Crystal record: PbRuO4 (P-421m)

The starting structure is that of RuO2 (P4_2/mnm), with 1/2 of the Ru replaced by Pb in one ordered arrangement.

How was it computed?
We optimised the atoms and lattice with plane-wave PBEsol in VASP, keeping the symmetry. For comparison we relaxed it with the machine-learned potential MACE-MPA-0.

Computing times, on virtual CPUs of a shared server
Method | k-points | One run
PBEsol (VASP) | 7×7×5 | 4.2 min on 1 CPU
MACE-MPA-0 | n/a | under 1 s on 1 CPU
One run is the wall time to compute the 12-atom cell from scratch, at fixed geometry with those k-points, plus any analysis of its bands, orbitals and charges, which differs between methods.

The density of states is a broadened average over interpolated bands, and can be 20% or more from the value at the Fermi level itself.

What does the calculation predict?
Property | Method and value
Formation energy (eV/atom) | PBEsol gives −1.028, MACE-MPA-0 gives −1.084
Volume per atom (Å³) | PBEsol gives 12.38, MACE-MPA-0 gives 12.97
Bulk modulus (GPa) | MACE-MPA-0 gives 119
Density of states within 0.4 eV of E_F (states/eV per atom) | PBEsol gives 0.42

It has no band gap in PBEsol, and the states at the Fermi level are mainly Ru d and O p.

What is known of its stability?
At 0 K, MACE-MPA-0 finds no imaginary vibration in a supercell of 48 atoms.

Where are the atoms?
The crystal is tetragonal (P-421m). Its primitive cell in POSCAR format:
PbRuO4
1.0
0 -4.7274 0
4.7274 0 0
0 0 6.6457
O Ru Pb
8 2 2
Direct
0.7899 0.2899 0.1008
0.2101 0.7101 0.1008
0.2899 0.2101 0.8992
0.7101 0.7899 0.8992
0.8188 0.3188 0.6636
0.1812 0.6812 0.6636
0.3188 0.1812 0.3364
0.6812 0.8188 0.3364
0.5 0 0.1107
0 0.5 0.8893
0.5 0 0.6236
0 0.5 0.3764